Crystal record: Au2GaTe3 (Cc)

The starting structure is a calculated one from the Alexandria database (agm005893308).

Method
The geometry is from r2SCAN (our DFT code, 500 eV cutoff) under symmetry constraints. Values from PBEsol (our DFT code) and the machine-learned potential PET-OMAD-S follow a separate relaxation.

Computing times, on virtual CPUs of a shared AMD EPYC server
Method | k-points | One run
r2SCAN (our DFT code) | 5×5×4 | 2.3 min on 2 CPUs
r2SCAN (VASP) | 5×5×4 | not given
PBEsol (our DFT code) | 5×5×4 | 2.7 min on 1 CPU
TASK (VASP) | 5×5×4 | not given
r2SCAN+SOC (our DFT code) | 5×5×4 | 2.2 min on 6 CPUs
HSE06 (our DFT code) | 5×5×4 | 2.3 min on 8 CPUs
PET-OMAD-S | n/a | under 1 s on 1 CPU
One run is the wall time to compute the 12-atom cell from scratch, at fixed geometry with those k-points, plus any analysis of its bands, orbitals and charges, which differs between methods.

The density of states is a broadened average over interpolated bands, and can be 20% or more from the value at the Fermi level itself.

Properties
Property | r2SCAN | PBEsol | PET-OMAD-S
Formation energy (eV/atom) | −0.182 | −0.113 | −0.070
Volume per atom (Å³) | 29.99 | 29.38 | 29.57
Bulk modulus (GPa) | n/a | 59 | n/a
Density of states within 0.4 eV of E_F (states/eV per atom) | 0.38 | 0.38 | n/a
Shear modulus (GPa) | n/a | 15 | n/a
Debye temperature from elasticity (K) | n/a | 151 | n/a
Highest phonon at Γ (cm⁻¹) | n/a | 200 | 197

It has no band gap in r2SCAN, and the states at the Fermi level are mainly Te p and Au d. It has none in HSE06 either.

Stability
At 0 K, PBEsol finds no imaginary vibration at the zone centre, though PET-OMAD-S finds a vibration that is very soft or unstable.

Structure
The crystal is monoclinic, Cc (No. 9), with a = 7.610 Å, b = 13.256 Å, c = 7.556 Å, β = 109.2°. Its sites are Ga 4a (0.019, 0.4163, 0.014); Te 4a (0.384, 0.0790, 0.138), 4a (0.385, 0.4134, 0.124), 4a (0.387, 0.2475, 0.626); Au 4a (0.500, 0.5830, 0.000), 4a (0.011, 0.7441, 0.003).